Relaxed structures: Hg2SnGeP4

Superlattices of Hg2SnGeP4 and Hg2SnGeAs4 were built with (001) interfaces. Each has n planes of P and then n of As, and n was varied. Each stands free: its atoms and lattice relaxed, so the two kinds of layer share one in-plane lattice. The two pure crystals are given unstrained, in the same structure.

Hg2SnGeP4 (I-4), relaxed in SG4 (VASP):
{"group": "I-4", "cell": {"a": 5.773, "c": 11.24}, "sites": [["Ge", "2c", 0, 0.5, 0.25], ["Hg", "2a", 0, 0, 0], ["Hg", "2d", 0, 0.5, 0.75], ["P", "8g", 0.2342, 0.2647, 0.369], ["Sn", "2b", 0, 0, 0.5]]}

Hg2SnGeAs2P2 (C2), 1 + 1 superlattice, relaxed in r2SCAN (VASP):
{"group": "C2", "cell": {"a": 8.368, "b": 11.541, "c": 5.908, "beta": 134.6}, "sites": [["As", "4c", 0.2335, 0.8689, 0.9738], ["Ge", "2b", 0, 0.7468, 0.5], ["Hg", "2a", 0, 0.0133, 0], ["Hg", "2b", 0, 0.2415, 0.5], ["P", "4c", 0.2265, 0.6301, 0.4893], ["Sn", "2a", 0, 0.5003, 0]]}

Hg2SnGeAs2P2 (C2), 1 + 1 superlattice, relaxed in PBEsol (VASP):
{"group": "C2", "cell": {"a": 8.314, "b": 11.541, "c": 5.87, "beta": 134.56}, "sites": [["As", "4c", 0.2336, 0.8689, 0.9777], ["Ge", "2b", 0, 0.7469, 0.5], ["Hg", "2a", 0, 0.0135, 0], ["Hg", "2b", 0, 0.241, 0.5], ["P", "4c", 0.2294, 0.6302, 0.4918], ["Sn", "2a", 0, 0.5004, 0]]}

Hg2SnGeAs2P2 (C2), 1 + 1 superlattice, relaxed in SG4 (VASP):
{"group": "C2", "cell": {"a": 8.296, "b": 11.504, "c": 5.855, "beta": 134.51}, "sites": [["As", "4c", 0.2331, 0.8688, 0.9776], ["Ge", "2b", 0, 0.747, 0.5], ["Hg", "2a", 0, 0.0145, 0], ["Hg", "2b", 0, 0.2404, 0.5], ["P", "4c", 0.2284, 0.6302, 0.4907], ["Sn", "2a", 0, 0.5, 0]]}

Hg2SnGeAs2P2 (P-4), 2 + 2 superlattice, relaxed in PBEsol (VASP):
{"group": "P-4", "cell": {"a": 5.905, "c": 11.516}, "sites": [["As", "4h", 0.2302, 0.7556, 0.3752], ["Ge", "1b", 0, 0, 0.5], ["Ge", "1c", 0.5, 0.5, 0], ["Hg", "1a", 0, 0, 0], ["Hg", "1d", 0.5, 0.5, 0.5], ["Hg", "2g", 0, 0.5, 0.2287], ["P", "4h", 0.2596, 0.7284, 0.886], ["Sn", "2g", 0, 0.5, 0.7541]]}

Hg2SnGeAs2P2 (P-4), 2 + 2 superlattice, relaxed in SG4 (VASP):
{"group": "P-4", "cell": {"a": 5.893, "c": 11.478}, "sites": [["As", "4h", 0.2288, 0.7549, 0.3751], ["Ge", "1b", 0, 0, 0.5], ["Ge", "1c", 0.5, 0.5, 0], ["Hg", "1a", 0, 0, 0], ["Hg", "1d", 0.5, 0.5, 0.5], ["Hg", "2g", 0, 0.5, 0.2268], ["P", "4h", 0.2588, 0.7271, 0.8863], ["Sn", "2g", 0, 0.5, 0.7533]]}

Hg2SnGeAs4 (I-4), relaxed in SG4 (VASP):
{"group": "I-4", "cell": {"a": 6.02, "c": 11.712}, "sites": [["As", "8g", 0.2363, 0.7372, 0.1306], ["Ge", "2c", 0, 0.5, 0.25], ["Hg", "2a", 0, 0, 0], ["Hg", "2d", 0, 0.5, 0.75], ["Sn", "2b", 0, 0, 0.5]]}
